Computed properties of LaCo2Ag (P4/mmm)

LaCo2Ag was modelled from ScPt2Ag (P4/mmm) by replacing Pt by Co, then replacing Sc by La.

Our DFT code relaxed the cell in PBEsol, with our DFT code's soft PAW datasets, plane waves to 420 eV, Gaussian smearing of 0.1 eV. That geometry also served for the hybrid HSE12s (VASP) and r2SCAN+SOC (VASP).

Computing times, on virtual CPUs of a shared AMD EPYC server
Method | k-points | One run
PBEsol (our DFT code) | 10×10×10 | 47 s on 1 CPU
r2SCAN+SOC (VASP) | 10×10×10 | not given
r2SCAN (VASP) | 10×10×10 | not given
SCAN+rVV10 (VASP) | 10×10×10 | not given
HSE12s (VASP) | 8×8×8 | not given
RPA@PBEsol (VASP) | n/a | not given
PBEsol+DMFT (w2dynamics) | 16×14×14 | not given
One run is the wall time to compute the 4-atom cell from scratch, at fixed geometry with those k-points, plus any analysis of its bands, orbitals and charges, which differs between methods. The RPA's time for a cell covers about twenty starts of its program, on the primitive cell and several k-meshes, which count as one run. DMFT's k-points and times are for primitive cells, which can have fewer atoms, and one run covers its bands and all the iterations of its loop.

A machine-learned potential finds that this structure, once disturbed, distorts and gains at least 265 meV per atom. HSE12s tends to make a metal's bands too wide and its moments too large, so a GGA is often nearer to measurement. HSE12s is a refit of the screened hybrid HSE06, with more exact exchange of half the range. Bulk LaCo2Ag was computed with parallel spins. At its relaxed geometry under PBEsol, one antiparallel start ends about 55 meV per magnetic atom higher, and no other order was tried. A review of the runs doubts the spin moment per atom from SCAN+rVV10 (VASP), as this method may have relaxed the cell to another structure than the given one.

The crystal is tetragonal (P4/mmm). Its primitive cell in extended XYZ format, in Å:
4
Lattice="4.2215 0 0 0 4.2215 0 0 0 3.6514" pbc="T T T"
La 0 0 0
Ag 2.111 2.111 0
Co 0 2.111 1.826
Co 2.111 0 1.826

At 0 K, PBEsol finds no imaginary vibration at the zone centre, though the machine-learned potential MACE-MPA-0 finds it unstable, with imaginary vibration in a supercell of 32 atoms (down to 59i cm⁻¹). In PBEsol it is unstable against its elements. The RPA's numerical error is about 5 meV per atom in a crystal with a clear gap and 15 in one without (40 in a magnetic metal), or at times three times that, so it doesn't resolve smaller differences. Its formation energies count from magnetic elements whose own energies can be 0.1 to 0.2 eV per atom off. In RPA@PBEsol (VASP), at the PBEsol geometry and so with some strain energy, this crystal's formation energy from the elements is 0.435 eV/atom.

Property | Method and value
Formation energy (eV/atom) | PBEsol gives 0.303
Spin moment per atom (μB) | PBEsol gives 0.33, HSE12s gives 0.65, r2SCAN+SOC gives 0.35
Volume per atom (Å³) | PBEsol gives 16.27
Bulk modulus (GPa) | PBEsol gives 106

It has no band gap in PBEsol, and the states at the Fermi level are mainly Co d. It has none in HSE12s either. The hybrid HSE06 in our DFT code has no result, as it relaxes the parent to another structure. The hybrid HSE12s in our DFT code has no result, as it relaxes the parent to another structure. Dynamical mean-field theory (PBEsol+DMFT in w2dynamics; U = 7.3 eV and J = 0.88 eV on Co d; no 4f states) describes the paramagnet at 600 K. Such results depend on U and J. The paramagnet is a Fermi liquid. It has a mass enhancement of 2.4 and unscreened d moments of up to 0.7 μB.